Relaxed structures: TiNbCN

One point defect at a time was put into TiNbCN: N vacancy; Nb vacancy; H interstitial. The perfect cell has 28 atoms. Its lattice was held, and the atoms relaxed.

A neutral H interstitial in TiNbCN (R3m), 28-atom cell, relaxed in PBEsol (VASP):
29
Lattice="-4.5899 0.8833 5.0366 1.53 -4.4166 5.0366 3.0599 3.5333 5.0366" pbc="T T T"
C 0.014 -0.043 3.807
Ti 0.014 -1.804 4.972
Ti -1.398 0.827 5.046
Ti 1.546 0.84 4.98
Ti 2.931 3.486 5.03
N -0.007 -3.567 6.234
N -1.523 -0.915 6.225
N 1.531 -0.925 6.24
N -3.065 1.73 6.239
N 0.014 1.735 6.244
N 3.06 1.725 6.239
Nb -1.526 -2.624 7.492
Nb 1.544 -2.674 7.585
Nb -3.064 -0.016 7.575
Nb -0.001 -0.036 7.58
Nb 3.057 -0.029 7.572
Nb -1.543 2.606 7.577
Nb 1.527 2.596 7.572
C -3.06 -1.808 8.84
C 3.043 -1.805 8.85
C -1.528 0.846 8.85
C 0.002 -1.817 8.851
C 1.529 0.851 8.853
C -0.004 3.48 8.852
H -1.526 -3.376 9.266
Ti -1.532 -0.916 10.013
Ti 1.512 -0.908 10.006
Ti -0.006 1.702 10.023
N -0.01 -0.045 11.272
